Computed properties of CaBi2ZrO6 (P-6m2)

This crystal was derived from CaLa2HfO6 (P-6m2; itself made from YScO3 by substitution) by replacing La by Bi, then replacing Hf by Zr.

The geometry is from HSE06 (VASP, 520 eV cutoff) under symmetry constraints. Values from r2SCAN (VASP) and the machine-learned potential SevenNet-l3i5 follow a separate relaxation.

Computing times, on virtual CPUs of a shared Intel Xeon server
Method | k-points | One run
HSE06 (VASP) | 3×3×1 | 9.3 min on 1 CPU
r2SCAN (VASP) | 8×8×2 | 3.9 min on 1 CPU
Hartree-Fock (VASP) | 4×4×1 | 4.7 min on 4 CPUs
SevenNet-l3i5 | n/a | under 1 s on 1 CPU
One run is the wall time to compute the 10-atom cell from scratch, at fixed geometry with those k-points, plus any analysis of its bands, orbitals and charges, which differs between methods. Semilocal runs correct the energies, forces and stresses of HSE06 (VASP) for a coarse k-mesh, and a single run's time leaves them out.

A machine-learned potential finds that this structure, once disturbed, distorts and gains at least 136 meV per atom. Spin-orbit coupling is left out of the properties listed below, though the crystal holds Bi. The HSE06 k-mesh is coarse, which can put its gap about 0.1 eV off.

The crystal is hexagonal (P-6m2). Its primitive cell in fractional coordinates:
a, b, c = 3.78, 3.78, 12.659 Å; α, β, γ = 90°, 90°, 120°
O 0.6667 0.3333 0.318
O 0.6667 0.3333 0.682
O 0 0 0.5
O 0 0 0
O 0.3333 0.6667 0.156
O 0.3333 0.6667 0.844
Ca 0.6667 0.3333 0.5
Bi 0 0 0.2664
Bi 0 0 0.7336
Zr 0.3333 0.6667 0

At 0 K, SevenNet-l3i5 finds it unstable, with imaginary vibration at the zone centre (down to 164i cm⁻¹).

Band gap (eV): HSE06 gives 1.56, r2SCAN gives 0.80
Formation energy (eV/atom): HSE06 gives −2.030, r2SCAN gives −2.190, SevenNet-l3i5 gives −2.010
Volume per atom (Å³): HSE06 gives 15.66, r2SCAN gives 15.79, SevenNet-l3i5 gives 16.23
Harmonic-mean electron mass (m_e): r2SCAN gives 0.672

In HSE06 the gap is direct; the valence edge is mainly O p and Bi s; the conduction edge is mainly Zr d. Hartree-Fock typically makes a semiconductor's gap 5.9 eV too wide. Hartree-Fock in the program VASP disagrees on the band gap, giving 8.03 eV. TASK in the program GPAW has no result, as it didn't converge within the allowed steps.